Monoclinic Al2Ga2PAs2Sb from first principles

This crystal was modelled from Ga4PAs2Sb (P-42m; itself made from GaSb by substitution) by replacing 50% of the Ga by Al in an ordered pattern.

How was it computed?
VASP relaxed the cell in PBE, with PBE PAW potentials (Al, P, Ga_d, As, Sb), a 450 eV cutoff, Gaussian smearing of 0.02 eV. That geometry also served for the hybrid HSE06+D3(BJ)-ATM (our DFT code). A copy was also relaxed with the machine-learned potential PET-OMat-S.

Computing times, on virtual CPUs of a shared Intel Xeon (Granite Rapids) server
Method | k-points | One run
PBE (VASP) | 5×5×5 | not given
r2SCAN (our DFT code) | 5×5×5 | 77 s on 1 CPU
HSE06+D3(BJ)-ATM (our DFT code) | 3×3×3 | 3.3 min on 2 CPUs
PET-OMat-S | n/a | under 1 s on 1 CPU
One run is the wall time to compute the 8-atom cell from scratch, at fixed geometry with those k-points, plus any analysis of its bands, orbitals and charges, which differs between methods.

The formation energy's elemental references include orthorhombic P.

Where are the atoms?
The crystal is monoclinic, P2 (No. 3), with a = 5.801 Å, b = 5.801 Å, c = 5.808 Å, β = 90.1°. Its sites are P 1a (0, 0.000, 0); Al 2e (0.254, 0.236, 0.234); Ga 2e (0.747, 0.763, 0.240); As 1d (1/2, 0.004, 1/2), 1c (1/2, 0.501, 0); Sb 1b (0, 0.497, 1/2).

What is known of its stability?
At 0 K, PBE finds no imaginary vibration at the zone centre.

What does the calculation predict?
Property | PBE | HSE06+D3(BJ)-ATM | PET-OMat-S
Band gap (eV) | 0.41 | 1.08 | n/a
Formation energy (eV/atom) | −0.338 | n/a | −0.331
Volume per atom (Å³) | 24.43 | n/a | 24.46
Bulk modulus (GPa) | 62 | n/a | 61

In PBE the gap is direct; the valence edge is mainly As p and Sb p.